Relaxed structures: SrCo2ZrO6

Hydrostatic pressure was applied to SrCo2ZrO6. The atoms and the lattice relaxed at each pressure.

SrCo2ZrO6 (P4/mmm), at 3 GPa, relaxed in PBEsol (GPAW):
{"group": "P4/mmm", "cell": {"a": 3.631, "c": 7.495}, "sites": [["Co", "2h", 0.5, 0.5, 0.25], ["O", "1c", 0.5, 0.5, 0], ["O", "1d", 0.5, 0.5, 0.5], ["O", "4i", 0, 0.5, 0.2044], ["Sr", "1b", 0, 0, 0.5], ["Zr", "1a", 0, 0, 0]]}

SrCo2ZrO6 (P4/mmm), at 6 GPa, relaxed in PBEsol (GPAW):
{"group": "P4/mmm", "cell": {"a": 3.617, "c": 7.46}, "sites": [["Co", "2h", 0.5, 0.5, 0.2504], ["O", "1c", 0.5, 0.5, 0], ["O", "1d", 0.5, 0.5, 0.5], ["O", "4i", 0, 0.5, 0.205], ["Sr", "1b", 0, 0, 0.5], ["Zr", "1a", 0, 0, 0]]}

SrCo2ZrO6 (P4/mmm), at 9 GPa, relaxed in PBEsol (GPAW):
{"group": "P4/mmm", "cell": {"a": 3.604, "c": 7.427}, "sites": [["Co", "2h", 0.5, 0.5, 0.2507], ["O", "1c", 0.5, 0.5, 0], ["O", "1d", 0.5, 0.5, 0.5], ["O", "4i", 0, 0.5, 0.2054], ["Sr", "1b", 0, 0, 0.5], ["Zr", "1a", 0, 0, 0]]}

SrCo2ZrO6 (P4/mmm), at 12 GPa, relaxed in PBEsol (GPAW):
{"group": "P4/mmm", "cell": {"a": 3.591, "c": 7.397}, "sites": [["Co", "2h", 0.5, 0.5, 0.251], ["O", "1c", 0.5, 0.5, 0], ["O", "1d", 0.5, 0.5, 0.5], ["O", "4i", 0, 0.5, 0.2058], ["Sr", "1b", 0, 0, 0.5], ["Zr", "1a", 0, 0, 0]]}
